Relaxed structures: CdSiAsP

In CdSiAsP, every P atom was replaced by N or Sb. Each began in the structure of CdSiAsP, and the atoms and the lattice relaxed within its symmetry.

CdSiAsP (I212121), relaxed in r2SCAN (VASP):
{"group": "I2_12_12_1", "cell": {"a": 5.764, "b": 5.846, "c": 10.714}, "sites": [["As", "4a", 0.2113, 0, 0.75], ["Cd", "4c", 0, 0.25, 0.3826], ["P", "4b", 0.25, 0.4509, 0], ["Si", "4c", 0, 0.25, 0.8794]]}

CdSiAsP (I212121), relaxed in BEEF-vdW (VASP):
{"group": "I2_12_12_1", "cell": {"a": 5.838, "b": 5.938, "c": 10.818}, "sites": [["As", "4a", 0.2103, 0, 0.75], ["Cd", "4c", 0, 0.25, 0.3829], ["P", "4b", 0.25, 0.4487, 0], ["Si", "4c", 0, 0.25, 0.8802]]}

CdSiAsN (I212121), unstable to distortion according to a learned potential, relaxed in PBEsol (VASP):
{"group": "I2_12_12_1", "cell": {"a": 5.17, "b": 5.769, "c": 9.297}, "sites": [["As", "4a", 0.2024, 0, 0.75], ["Cd", "4c", 0, 0.25, 0.4084], ["N", "4b", 0.25, 0.3902, 0], ["Si", "4c", 0, 0.25, 0.9109]]}

CdSiAsN (I212121), unstable to distortion according to a learned potential, relaxed in BEEF-vdW (VASP):
{"group": "I2_12_12_1", "cell": {"a": 5.274, "b": 5.989, "c": 9.399}, "sites": [["As", "4a", 0.1886, 0, 0.75], ["Cd", "4c", 0, 0.25, 0.3976], ["N", "4b", 0.25, 0.3768, 0], ["Si", "4c", 0, 0.25, 0.9139]]}

CdSiSbAs (I212121), relaxed in BEEF-vdW (VASP):
{"group": "I2_12_12_1", "cell": {"a": 6.183, "b": 6.321, "c": 11.655}, "sites": [["As", "4b", 0.25, 0.4563, 0], ["Cd", "4c", 0, 0.25, 0.6148], ["Sb", "4a", 0.2193, 0, 0.25], ["Si", "4c", 0, 0.25, 0.1153]]}
